Crystal record: YPt3P (P4mm)

The starting structure is a calculated one, made by putting other elements into a structure from the Materials Project or the Crystallography Open Database and relaxing it with the learned potential PET-OMat.

The geometry is from r2SCAN (our DFT code, 500 eV cutoff) under symmetry constraints. Values from PBEsol (our DFT code) follow a separate relaxation.

Computing times, on virtual CPUs of a shared AMD EPYC server
Method | k-points | One run
r2SCAN (our DFT code) | 9×9×6 | 43 s on 1 CPU
PBEsol (our DFT code) | 9×9×6 | 31 s on 1 CPU
mBEEF (VASP) | 9×9×6 | not given
rSCAN (VASP) | 9×9×6 | not given
HSE06 (our DFT code) | 7×7×5 | 73 s on 2 CPUs
One run is the wall time to compute the 5-atom cell from scratch, at fixed geometry with those k-points, plus any analysis of its bands, orbitals and charges, which differs between methods.

The formation energy's elemental references include orthorhombic P. The plasma energy is the unscreened one, from the bands' slopes on the Fermi surface, which was sampled on a fine grid of its own, and not on the k-mesh. It is not the plasmon's energy, which is shifted by transitions between bands. Among metals that have been measured, Drude fits to optical data mostly come within 10% of such values for simple and noble metals. They are up to about 40% lower for transition metals and their compounds, and lower still for strongly correlated ones. The mean over directions is a root mean square. Spin-orbit coupling can matter with Pt: in tests on metals with 5d elements, it lowered the plasma energy by 5% typically and 17% at most. The resistivity is only the part that phonons cause in a perfect, ordered crystal, by the Boltzmann equation with harmonic phonons and no thermal expansion. In tests, half of 74 compounds measured 1.1 to 2 times r2SCAN's value, or 1.2 to 2.1 times PBEsol's, in part from their defects. A quarter measured more, carbides often several times as much, and a few about a third less than was computed. Spin-orbit coupling is left out, and can matter with Pt: in tests with Ta, W, Re, Ir and Pt, leaving it out put the resistivity 4 to 36% low. The mean over directions is the inverse of the mean conductivity, and is near a polycrystal's value.

Method | Formation energy (eV/atom) | Volume per atom (Å³) | Resistivity from phonons at 300 K (mean over directions), in μΩ cm | Drude plasma energy (mean over directions), in eV
r2SCAN | −1.118 | 17.35 | 32.2 | 4.08
PBEsol | −1.049 | 17.03 | 30.9 | 4.02

It has no band gap in r2SCAN. It has none in HSE06 either.

At 0 K, r2SCAN finds no imaginary vibration in a supercell of 90 atoms.

The crystal is tetragonal (P4mm). Its primitive cell in fractional coordinates:
a, b, c = 3.975, 3.975, 5.488 Å; α, β, γ = 90°, 90°, 90°
P 0.5 0.5 0.7496
Y 0 0 0.9969
Pt 0.5 0.5 0.1564
Pt 0.5 0 0.5162
Pt 0 0.5 0.5162